Relaxed structures: HfZrSi2O8

Biaxial strain was applied to HfZrSi2O8 in the (001) plane. Positive strain is tensile. The atoms and the rest of the lattice relaxed, so that the only stress is the imposed one.

HfZrSi2O8 (I-4), relaxed in r2SCAN (our DFT code):
{"group": "I-4", "cell": {"a": 4.729, "c": 10.498}, "sites": [["Hf", "2c", 0, 0.5, 0.25], ["O", "8g", 0.1562, 0.2595, 0.0779], ["O", "8g", 0.1584, 0.7595, 0.6731], ["Si", "2a", 0, 0, 0], ["Si", "2d", 0, 0.5, 0.75], ["Zr", "2b", 0, 0, 0.5]]}

HfZrSi2O8 (I-4), relaxed in optPBE-vdW (VASP):
{"group": "I-4", "cell": {"a": 4.768, "c": 10.587}, "sites": [["Hf", "2c", 0, 0.5, 0.25], ["O", "8g", 0.157, 0.2602, 0.078], ["O", "8g", 0.1599, 0.7603, 0.6732], ["Si", "2a", 0, 0, 0], ["Si", "2d", 0, 0.5, 0.75], ["Zr", "2b", 0, 0, 0.5]]}

HfZrSi2O8 (I-4), -2.4% biaxial strain in the (001) plane, relaxed in r2SCAN (our DFT code):
{"group": "I-4", "cell": {"a": 4.616, "c": 10.745}, "sites": [["Hf", "2c", 0, 0.5, 0.25], ["O", "8g", 0.1588, 0.2593, 0.0779], ["O", "8g", 0.1608, 0.7595, 0.6731], ["Si", "2a", 0, 0, 0], ["Si", "2d", 0, 0.5, 0.75], ["Zr", "2b", 0, 0, 0.5]]}

HfZrSi2O8 (I-4), -2.4% biaxial strain in the (001) plane, relaxed in PBEsol (our DFT code):
{"group": "I-4", "cell": {"a": 4.614, "c": 10.679}, "sites": [["Hf", "2c", 0, 0.5, 0.25], ["O", "8g", 0.1604, 0.2601, 0.0789], ["O", "8g", 0.1621, 0.7602, 0.6719], ["Si", "2a", 0, 0, 0], ["Si", "2d", 0, 0.5, 0.75], ["Zr", "2b", 0, 0, 0.5]]}

HfZrSi2O8 (I-4), -2.4% biaxial strain in the (001) plane, relaxed in optPBE-vdW (VASP):
{"group": "I-4", "cell": {"a": 4.653, "c": 10.835}, "sites": [["Hf", "2c", 0, 0.5, 0.25], ["O", "8g", 0.1596, 0.2599, 0.078], ["O", "8g", 0.1622, 0.7603, 0.6733], ["Si", "2a", 0, 0, 0], ["Si", "2d", 0, 0.5, 0.75], ["Zr", "2b", 0, 0, 0.5]]}

HfZrSi2O8 (I-4), -1.2% biaxial strain in the (001) plane, relaxed in r2SCAN (our DFT code):
{"group": "I-4", "cell": {"a": 4.672, "c": 10.617}, "sites": [["Hf", "2c", 0, 0.5, 0.25], ["O", "8g", 0.1576, 0.2594, 0.0779], ["O", "8g", 0.1598, 0.7595, 0.6731], ["Si", "2a", 0, 0, 0], ["Si", "2d", 0, 0.5, 0.75], ["Zr", "2b", 0, 0, 0.5]]}

HfZrSi2O8 (I-4), -1.2% biaxial strain in the (001) plane, relaxed in PBEsol (our DFT code):
{"group": "I-4", "cell": {"a": 4.67, "c": 10.554}, "sites": [["Hf", "2c", 0, 0.5, 0.25], ["O", "8g", 0.1595, 0.2601, 0.0788], ["O", "8g", 0.1612, 0.7601, 0.672], ["Si", "2a", 0, 0, 0], ["Si", "2d", 0, 0.5, 0.75], ["Zr", "2b", 0, 0, 0.5]]}

HfZrSi2O8 (I-4), -1.2% biaxial strain in the (001) plane, relaxed in optPBE-vdW (VASP):
{"group": "I-4", "cell": {"a": 4.71, "c": 10.706}, "sites": [["Hf", "2c", 0, 0.5, 0.25], ["O", "8g", 0.1585, 0.26, 0.078], ["O", "8g", 0.1612, 0.7603, 0.6733], ["Si", "2a", 0, 0, 0], ["Si", "2d", 0, 0.5, 0.75], ["Zr", "2b", 0, 0, 0.5]]}

HfZrSi2O8 (I-4), +1.2% biaxial strain in the (001) plane, relaxed in r2SCAN (our DFT code):
{"group": "I-4", "cell": {"a": 4.786, "c": 10.386}, "sites": [["Hf", "2c", 0, 0.5, 0.25], ["O", "8g", 0.1543, 0.2595, 0.078], ["O", "8g", 0.1567, 0.7595, 0.673], ["Si", "2a", 0, 0, 0], ["Si", "2d", 0, 0.5, 0.75], ["Zr", "2b", 0, 0, 0.5]]}

HfZrSi2O8 (I-4), +1.2% biaxial strain in the (001) plane, relaxed in PBEsol (our DFT code):
{"group": "I-4", "cell": {"a": 4.784, "c": 10.33}, "sites": [["Hf", "2c", 0, 0.5, 0.25], ["O", "8g", 0.1566, 0.2603, 0.0788], ["O", "8g", 0.1585, 0.7602, 0.672], ["Si", "2a", 0, 0, 0], ["Si", "2d", 0, 0.5, 0.75], ["Zr", "2b", 0, 0, 0.5]]}

HfZrSi2O8 (I-4), +1.2% biaxial strain in the (001) plane, relaxed in optPBE-vdW (VASP):
{"group": "I-4", "cell": {"a": 4.825, "c": 10.474}, "sites": [["Hf", "2c", 0, 0.5, 0.25], ["O", "8g", 0.1552, 0.2603, 0.0781], ["O", "8g", 0.1582, 0.7603, 0.6731], ["Si", "2a", 0, 0, 0], ["Si", "2d", 0, 0.5, 0.75], ["Zr", "2b", 0, 0, 0.5]]}

HfZrSi2O8 (I-4), +2.4% biaxial strain in the (001) plane, relaxed in r2SCAN (our DFT code):
{"group": "I-4", "cell": {"a": 4.843, "c": 10.278}, "sites": [["Hf", "2c", 0, 0.5, 0.25], ["O", "8g", 0.1519, 0.2596, 0.0783], ["O", "8g", 0.1543, 0.7595, 0.6727], ["Si", "2a", 0, 0, 0], ["Si", "2d", 0, 0.5, 0.75], ["Zr", "2b", 0, 0, 0.5]]}

HfZrSi2O8 (I-4), +2.4% biaxial strain in the (001) plane, relaxed in PBEsol (our DFT code):
{"group": "I-4", "cell": {"a": 4.84, "c": 10.228}, "sites": [["Hf", "2c", 0, 0.5, 0.25], ["O", "8g", 0.1545, 0.2604, 0.0789], ["O", "8g", 0.1564, 0.7602, 0.6719], ["Si", "2a", 0, 0, 0], ["Si", "2d", 0, 0.5, 0.75], ["Zr", "2b", 0, 0, 0.5]]}

HfZrSi2O8 (I-4), +2.4% biaxial strain in the (001) plane, relaxed in optPBE-vdW (VASP):
{"group": "I-4", "cell": {"a": 4.882, "c": 10.367}, "sites": [["Hf", "2c", 0, 0.5, 0.25], ["O", "8g", 0.1528, 0.2605, 0.0783], ["O", "8g", 0.1559, 0.7603, 0.6729], ["Si", "2a", 0, 0, 0], ["Si", "2d", 0, 0.5, 0.75], ["Zr", "2b", 0, 0, 0.5]]}

HfZrSi2O8 (I-4), +2.4% biaxial strain in the (001) plane, other dimensions held, relaxed in r2SCAN (our DFT code):
{"group": "I-4", "cell": {"a": 4.843, "c": 10.498}, "sites": [["Hf", "2c", 0, 0.5, 0.25], ["O", "8g", 0.1537, 0.2596, 0.077], ["O", "8g", 0.1561, 0.7595, 0.674], ["Si", "2a", 0, 0, 0], ["Si", "2d", 0, 0.5, 0.75], ["Zr", "2b", 0, 0, 0.5]]}

HfZrSi2O8 (I-4), +2.4% biaxial strain in the (001) plane, other dimensions held, relaxed in PBEsol (our DFT code):
{"group": "I-4", "cell": {"a": 4.84, "c": 10.439}, "sites": [["Hf", "2c", 0, 0.5, 0.25], ["O", "8g", 0.1558, 0.2605, 0.0777], ["O", "8g", 0.1578, 0.7604, 0.6731], ["Si", "2a", 0, 0, 0], ["Si", "2d", 0, 0.5, 0.75], ["Zr", "2b", 0, 0, 0.5]]}

HfZrSi2O8 (I-4), +2.4% biaxial strain in the (001) plane, other dimensions held, relaxed in optPBE-vdW (VASP):
{"group": "I-4", "cell": {"a": 4.882, "c": 10.587}, "sites": [["Hf", "2c", 0, 0.5, 0.25], ["O", "8g", 0.1546, 0.2604, 0.077], ["O", "8g", 0.1578, 0.7604, 0.6742], ["Si", "2a", 0, 0, 0], ["Si", "2d", 0, 0.5, 0.75], ["Zr", "2b", 0, 0, 0.5]]}
